Crystal record: AgPS2 (P4mm)

This crystal was modelled from AgSbO2 (Pma2; itself made from PbO by substitution) by replacing O by S, then replacing Sb by P.

How was it computed?
VASP relaxed the cell in r2SCAN, with PBE PAW potentials (P, S, Ag), a 450 eV cutoff, Gaussian smearing of 0.02 eV. A copy was also relaxed with the hybrid HSEsol (VASP) and PBEsol (VASP).

Computing times, on virtual CPUs of a shared AMD EPYC server
Method | k-points | One run
r2SCAN (VASP) | 8×8×5 | not given
r2SCAN (GPAW) | 8×8×5 | 75 s on 2 CPUs
PBEsol (VASP) | 8×8×5 | not given
MS2 (GPAW) | 8×8×5 | 2 min on 2 CPUs
HSEsol (VASP) | 4×4×3 | not given
RPA@r2SCAN (VASP) | n/a | not given
One run is the wall time to compute the 4-atom cell from scratch, at fixed geometry with those k-points, plus any analysis of its bands, orbitals and charges, which differs between methods. Semilocal runs correct the energies, forces and stresses of HSEsol (VASP) for a coarse k-mesh, and a single run's time leaves them out. The RPA's time for a cell covers about twenty starts of its program, on the primitive cell and several k-meshes, which count as one run.

A machine-learned potential finds that this structure, once disturbed, distorts and gains at least 88 meV per atom. The formation energy's elemental references include orthorhombic P and the S8 molecule. HSEsol is HSE06's screened hybrid on PBEsol in place of PBE.

What does the calculation predict?
Formation energy (eV/atom): r2SCAN gives −0.056, PBEsol gives −0.078
Volume per atom (Å³): r2SCAN gives 18.74, HSEsol gives 17.91, PBEsol gives 17.87
Highest TO phonon at Γ (cm⁻¹): r2SCAN gives 515, PBEsol gives 485

It has no band gap in r2SCAN. It has none in HSEsol either. GAM in the program VASP disagrees on the formation energy, giving 0.173 eV/atom. Local-orbital PBEsol+D3(BJ) in the program SIESTA disagrees on the formation energy, giving −0.210 eV/atom.

What is known of its stability?
At 0 K, r2SCAN finds it unstable, with imaginary vibration at the zone centre (down to 278i cm⁻¹). The RPA's numerical error is about 5 meV per atom in a crystal with a clear gap and 15 in one without, or at times three times that, so it doesn't resolve smaller differences. In RPA@r2SCAN (VASP), at the r2SCAN geometry, this crystal's formation energy from the elements is −0.082 eV/atom.

Where are the atoms?
The crystal is tetragonal (P4mm). Its primitive cell in POSCAR format:
AgPS2
1.0
-2.5268 -2.5268 0
-2.5268 2.5268 0
0 0 -5.871
S Ag P
2 1 1
Direct
0 0.5 0.847
0.5 0 0.2669
0.5 0 0.6913
0 0.5 0.1947

Ag has 5 S at 2.49 to 2.69 Å; P has 5 S at 2.04 to 2.56 Å.